Relaxed structures: FeNiP

Shear strain was applied to FeNiP between [11-20] and [0001]. The strain is the decrease of the right angle between them, in hundredths of a radian. Only the atoms relaxed in the strained cells.

FeNiP (P-62m), spin-polarized, relaxed in r2SCAN:
{"group": "P-62m", "cell": {"a": 5.801, "c": 3.426}, "sites": [["Fe", "3f", 0, 0.4074, 0], ["Ni", "3g", 0, 0.7443, 0.5], ["P", "1a", 0, 0, 0], ["P", "2d", "1/3", "2/3", 0.5]]}

FeNiP (P-62m), spin-polarized, relaxed in r2SCAN+rVV10:
{"group": "P-62m", "cell": {"a": 5.775, "c": 3.42}, "sites": [["Fe", "3f", 0, 0.4075, 0], ["Ni", "3g", 0, 0.7446, 0.5], ["P", "1a", 0, 0, 0], ["P", "2d", "1/3", "2/3", 0.5]]}

FeNiP (P-62m), spin-polarized, relaxed in HSE06 (doubtful):
{"group": "P-62m", "cell": {"a": 5.804, "c": 3.656}, "sites": [["Fe", "3f", 0, 0.4153, 0], ["Ni", "3g", 0, 0.7512, 0.5], ["P", "1a", 0, 0, 0], ["P", "2d", "1/3", "2/3", 0.5]]}

FeNiP (P-62m), +1.8% shear strain between [11-20] and [0001], spin-polarized, relaxed in r2SCAN:
{"group": "Cm", "cell": {"a": 5.802, "b": 10.048, "c": 3.426, "beta": 91.03}, "sites": [["Fe", "2a", 0.0927, 0.5, 0.0005], ["Fe", "4b", 0.2037, 0.2037, 0.9997], ["Ni", "2a", 0.2557, 0, 0.5005], ["Ni", "4b", 0.3721, 0.3721, 0.4998], ["P", "2a", 0.4999, 0.5, 0], ["P", "4b", 0.0001, 0.3334, 0.5]]}

FeNiP (P-62m), +1.8% shear strain between [11-20] and [0001], spin-polarized, relaxed in PBEsol:
{"group": "Cm", "cell": {"a": 5.704, "b": 9.879, "c": 3.367, "beta": 91.03}, "sites": [["Fe", "2a", 0.0991, 0.5, 0.9997], ["Fe", "4b", 0.2005, 0.2005, 0.0001], ["Ni", "2a", 0.257, 0, 0.501], ["Ni", "4b", 0.3715, 0.3715, 0.4995], ["P", "2a", 0.4999, 0.5, 0], ["P", "4b", 0, 0.3333, 0.5]]}

FeNiP (P-62m), +1.8% shear strain between [11-20] and [0001], spin-polarized, relaxed in r2SCAN+rVV10:
{"group": "Cm", "cell": {"a": 5.777, "b": 10.006, "c": 3.418, "beta": 91.03}, "sites": [["Fe", "2a", 0.0925, 0.5, 0.0006], ["Fe", "4b", 0.2037, 0.2037, 0.9997], ["Ni", "2a", 0.2554, 0, 0.5007], ["Ni", "4b", 0.3723, 0.3723, 0.4997], ["P", "2a", 0.4999, 0.5, 0], ["P", "4b", 0.0001, 0.3334, 0.5]]}

FeNiP (P-62m), +1.8% shear strain between [11-20] and [0001], spin-polarized, relaxed in HSE06 (doubtful):
{"group": "Cm", "cell": {"a": 5.804, "b": 10.053, "c": 3.656, "beta": 91.03}, "sites": [["Fe", "2a", 0.0847, 0.5, 0.0002], ["Fe", "4b", 0.2077, 0.2077, 0.9999], ["Ni", "2a", 0.2488, 0, 0.4986], ["Ni", "4b", 0.3756, 0.3756, 0.5007], ["P", "2a", 0.4999, 0.5, 0], ["P", "4b", 0, 0.3333, 0.5]]}

FeNiP (P-62m), +3.6% shear strain between [11-20] and [0001], spin-polarized, relaxed in r2SCAN:
{"group": "Cm", "cell": {"a": 5.802, "b": 10.048, "c": 3.426, "beta": 92.06}, "sites": [["Fe", "2a", 0.0927, 0.5, 0.0009], ["Fe", "4b", 0.2037, 0.2036, 0.9996], ["Ni", "2a", 0.2556, 0, 0.501], ["Ni", "4b", 0.3721, 0.3721, 0.4995], ["P", "2a", 0.4996, 0.5, 0], ["P", "4b", 0.0002, 0.3334, 0.5]]}

FeNiP (P-62m), +3.6% shear strain between [11-20] and [0001], spin-polarized, relaxed in PBEsol:
{"group": "Cm", "cell": {"a": 5.705, "b": 9.879, "c": 3.367, "beta": 92.06}, "sites": [["Fe", "2a", 0.0991, 0.5, 0.9994], ["Fe", "4b", 0.2007, 0.2004, 0.0003], ["Ni", "2a", 0.2568, 0, 0.502], ["Ni", "4b", 0.3714, 0.3715, 0.499], ["P", "2a", 0.4997, 0.5, 0], ["P", "4b", 0.0001, 0.3334, 0.5001]]}

FeNiP (P-62m), +3.6% shear strain between [11-20] and [0001], spin-polarized, relaxed in r2SCAN+rVV10:
{"group": "Cm", "cell": {"a": 5.778, "b": 10.006, "c": 3.418, "beta": 92.06}, "sites": [["Fe", "2a", 0.0926, 0.5, 0.0011], ["Fe", "4b", 0.2037, 0.2036, 0.9995], ["Ni", "2a", 0.2554, 0, 0.5014], ["Ni", "4b", 0.3723, 0.3723, 0.4993], ["P", "2a", 0.4997, 0.5, 0], ["P", "4b", 0.0002, 0.3334, 0.5]]}

FeNiP (P-62m), +3.6% shear strain between [11-20] and [0001], spin-polarized, relaxed in HSE06 (doubtful):
{"group": "Cm", "cell": {"a": 5.805, "b": 10.053, "c": 3.657, "beta": 92.07}, "sites": [["Fe", "2a", 0.0847, 0.5, 0.0003], ["Fe", "4b", 0.2078, 0.2076, 0.9998], ["Ni", "2a", 0.2489, 0, 0.4972], ["Ni", "4b", 0.3755, 0.3756, 0.5014], ["P", "2a", 0.4997, 0.5, 0], ["P", "4b", 0, 0.3333, 0.5001]]}

FeNiP (P-62m), +5.4% shear strain between [11-20] and [0001], spin-polarized, relaxed in r2SCAN:
{"group": "Cm", "cell": {"a": 5.803, "b": 10.048, "c": 3.427, "beta": 93.09}, "sites": [["Fe", "2a", 0.0929, 0.5, 0.0011], ["Fe", "4b", 0.2036, 0.2035, 0.9995], ["Ni", "2a", 0.2556, 0, 0.5015], ["Ni", "4b", 0.3721, 0.3721, 0.4993], ["P", "2a", 0.4992, 0.5, 0.0001], ["P", "4b", 0.0004, 0.3335, 0.4999]]}

FeNiP (P-62m), +5.4% shear strain between [11-20] and [0001], spin-polarized, relaxed in PBEsol:
{"group": "Cm", "cell": {"a": 5.706, "b": 9.879, "c": 3.368, "beta": 93.09}, "sites": [["Fe", "2a", 0.0992, 0.5, 0.999], ["Fe", "4b", 0.201, 0.2002, 0.0003], ["Ni", "2a", 0.2565, 0, 0.503], ["Ni", "4b", 0.3712, 0.3715, 0.4985], ["P", "2a", 0.4994, 0.5, 0.9999], ["P", "4b", 0.0002, 0.3334, 0.5003]]}

FeNiP (P-62m), +5.4% shear strain between [11-20] and [0001], spin-polarized, relaxed in r2SCAN+rVV10:
{"group": "Cm", "cell": {"a": 5.779, "b": 10.006, "c": 3.419, "beta": 93.09}, "sites": [["Fe", "2a", 0.0929, 0.5, 0.0014], ["Fe", "4b", 0.2036, 0.2035, 0.9993], ["Ni", "2a", 0.2554, 0, 0.502], ["Ni", "4b", 0.3722, 0.3722, 0.499], ["P", "2a", 0.4993, 0.5, 0.0001], ["P", "4b", 0.0004, 0.3335, 0.4999]]}

FeNiP (P-62m), +5.4% shear strain between [11-20] and [0001], spin-polarized, relaxed in HSE06 (doubtful):
{"group": "Cm", "cell": {"a": 5.806, "b": 10.053, "c": 3.657, "beta": 93.1}, "sites": [["Fe", "2a", 0.0847, 0.5, 0.0005], ["Fe", "4b", 0.208, 0.2076, 0.9997], ["Ni", "2a", 0.2489, 0, 0.4957], ["Ni", "4b", 0.3754, 0.3756, 0.502], ["P", "2a", 0.4994, 0.5, 0.9999], ["P", "4b", 0.0001, 0.3333, 0.5002]]}
